Crystal record: Co3Ru4Cu5 (P3m1)

Co3Ru4Cu5 was derived from Co3Ag4Cu5 (P3m1; itself made from Cu by substitution) by replacing Ag by Ru.

We optimised the atoms and lattice with plane-wave r2SCAN in our DFT code, keeping the symmetry. For comparison we relaxed it with PBEsol (our DFT code) and the machine-learned potential SevenNet-0.

Computing times, on virtual CPUs of a shared AMD EPYC server
Method | k-points | One run
r2SCAN (our DFT code) | 15×15×1 | 3.5 min on 1 CPU
PBEsol (our DFT code) | 15×15×1 | 2 min on 1 CPU
r2SCAN+rVV10 (our DFT code) | 15×15×1 | 2 min on 4 CPUs
TM (VASP) | 15×15×1 | not given
SevenNet-0 | n/a | under 1 s on 1 CPU
One run is the wall time to compute the 12-atom cell from scratch, at fixed geometry with those k-points, plus any analysis of its bands, orbitals and charges, which differs between methods.

r2SCAN tends to overstate a metal's moments. The spins were started parallel, and another order may lie lower.

The crystal is trigonal (P3m1). Its primitive cell in POSCAR format:
Co3Ru4Cu5
1.0
2.6077 0 0
-1.3039 2.2583 0
0 0 25.0562
Co Cu Ru
3 5 4
Direct
0 0 0.0017
0.3333 0.6667 0.0767
0.3333 0.6667 0.7567
0 0 0.1586
0 0 0.3318
0.3333 0.6667 0.413
0 0 0.8381
0.6667 0.3333 0.9194
0.6667 0.3333 0.2454
0 0 0.5014
0.6667 0.3333 0.5855
0 0 0.6717

Method | Formation energy (eV/atom) | Spin moment per atom (μB) | Volume per atom (Å³) | Bulk modulus (GPa)
r2SCAN | 0.161 | 0.54 | 12.30 | 208
PBEsol | 0.169 | 0.40 | 12.05 | 223
SevenNet-0 | 0.185 | n/a | 12.53 | 167

It has no band gap in r2SCAN, and the states at the Fermi level are mainly Ru d and Co d. The hybrid HSE06 in our DFT code has no result, as its electronic state failed the program's own checks. The hybrid HSE12s in our DFT code has no result, as its electronic state failed the program's own checks.

At 0 K, PBEsol finds no imaginary vibration at the zone centre. In r2SCAN it is unstable against its elements.